Relaxed structures: Li5TlIn

Films of Li5TlIn with (11-20) faces were cut to different thicknesses. Each has the bulk's composition, and bare surfaces. The in-plane lattice was held at the bulk's, and all atoms relaxed.

Li5TlIn (R3m), relaxed in LDA (VASP):
{"group": "R3m", "cell": {"a": 4.558, "c": 19.737}, "sites": [["In", "3a", 0, 0, 0.073], ["Li", "3a", 0, 0, 0.2123], ["Li", "3a", 0, 0, 0.3531], ["Li", "3a", 0, 0, 0.4991], ["Li", "3a", 0, 0, 0.6478], ["Li", "3a", 0, 0, 0.7885], ["Tl", "3a", 0, 0, 0.9263]]}

The (11-20) surface of Li5TlIn (R3m), 4.6 Å film, relaxed in LDA (VASP):
14
Lattice="7.0857 -0.0083 0 -2.9231 7.3331 0 0 0 15.2757" pbc="T T F"
Li 6.254 1.392 6.32
Li 1.859 2.285 6.255
Li 2.33 5.031 6.288
Li -2.095 5.966 6.294
Li 0.608 7.286 6.648
Tl 4.276 3.173 7.022
In -0.125 4.17 7.022
In 1.337 0.504 8.254
Tl 2.814 6.839 8.254
Li 2.07 3.62 8.627
Li 3.792 1.364 8.988
Li -0.633 2.3 8.981
Li 4.792 5.059 8.956
Li 0.398 5.951 9.021

The (11-20) surface of Li5TlIn (R3m), 6.8 Å film, relaxed in LDA (VASP):
21
Lattice="7.0857 -0.0083 0 -2.9231 7.3331 0 0 0 17.5514" pbc="T T F"
Li 1.777 2.207 6.418
Li 2.401 5.119 6.425
Li 6.227 1.157 6.615
Tl 4.296 3.108 6.575
In -0.156 4.209 6.61
Li -2.064 6.183 6.61
Li 0.614 7.32 6.632
In 1.356 0.584 8.776
Li 3.9 1.496 8.776
Li -0.599 2.55 8.776
Li 2.055 3.661 8.776
Li 4.79 4.775 8.776
Li 0.286 5.835 8.776
Tl 2.809 6.736 8.776
Li 6.227 1.157 10.937
In -0.156 4.209 10.941
Li -2.064 6.183 10.941
Li 0.614 7.32 10.919
Tl 4.296 3.108 10.976
Li 1.777 2.207 11.133
Li 2.401 5.119 11.126

The (11-20) surface of Li5TlIn (R3m), 9.1 Å film, relaxed in LDA (VASP):
28
Lattice="7.0857 -0.0083 0 -2.9231 7.3331 0 0 0 19.8271" pbc="T T F"
Li 1.829 2.208 6.188
Li 2.346 5.112 6.185
Li 6.24 1.274 6.646
Li -2.081 6.064 6.638
Tl 4.276 3.208 6.661
In -0.133 4.115 6.668
Li 0.616 7.312 6.732
In 1.322 0.705 8.539
Tl 2.835 6.614 8.533
Li 2.069 3.663 8.628
Li 3.966 1.519 8.895
Li 0.209 5.811 8.895
Li -0.586 2.731 9.015
Li 4.768 4.603 9.007
Li 6.23 0.936 10.82
Li -2.047 6.397 10.812
Li 1.67 2.144 10.932
Li 2.505 5.186 10.932
Li 3.53 -0.004 11.199
Tl 4.297 2.948 11.295
In -0.14 4.372 11.288
Li 2.077 3.646 13.095
In 1.329 0.449 13.159
Li -0.619 2.398 13.189
Li 4.779 4.941 13.181
Tl 2.815 6.874 13.167
Li 3.808 1.445 13.642
Li 0.367 5.875 13.639

The (11-20) surface of Li5TlIn (R3m), 11.4 Å film, relaxed in LDA (VASP):
35
Lattice="7.0857 -0.0083 0 -2.9231 7.3331 0 0 0 22.1027" pbc="T T F"
Li 1.818 2.218 6.362
Li 2.362 5.106 6.37
Li 6.245 1.246 6.614
Li -2.08 6.089 6.599
Tl 4.286 3.191 6.678
In -0.135 4.134 6.695
Li 0.612 7.312 6.668
In 1.331 0.593 8.656
Tl 2.819 6.724 8.655
Li 3.894 1.501 8.802
Li 2.064 3.657 8.818
Li 0.281 5.829 8.812
Li -0.644 2.566 8.945
Li 4.817 4.769 8.941
Li 6.191 0.939 11.051
Li 1.686 2.077 11.051
Tl 4.249 3.048 11.051
In -0.097 4.273 11.051
Li 2.493 5.256 11.051
Li -2.006 6.396 11.051
Li 0.606 7.328 11.051
Li -0.644 2.566 13.158
Li 4.817 4.769 13.162
Li 3.894 1.501 13.3
Li 2.064 3.657 13.285
Li 0.281 5.829 13.291
In 1.331 0.593 13.446
Tl 2.819 6.724 13.447
Tl 4.286 3.191 15.425
In -0.135 4.134 15.408
Li 0.612 7.312 15.435
Li 6.245 1.246 15.489
Li -2.08 6.089 15.504
Li 1.818 2.218 15.741
Li 2.362 5.106 15.733
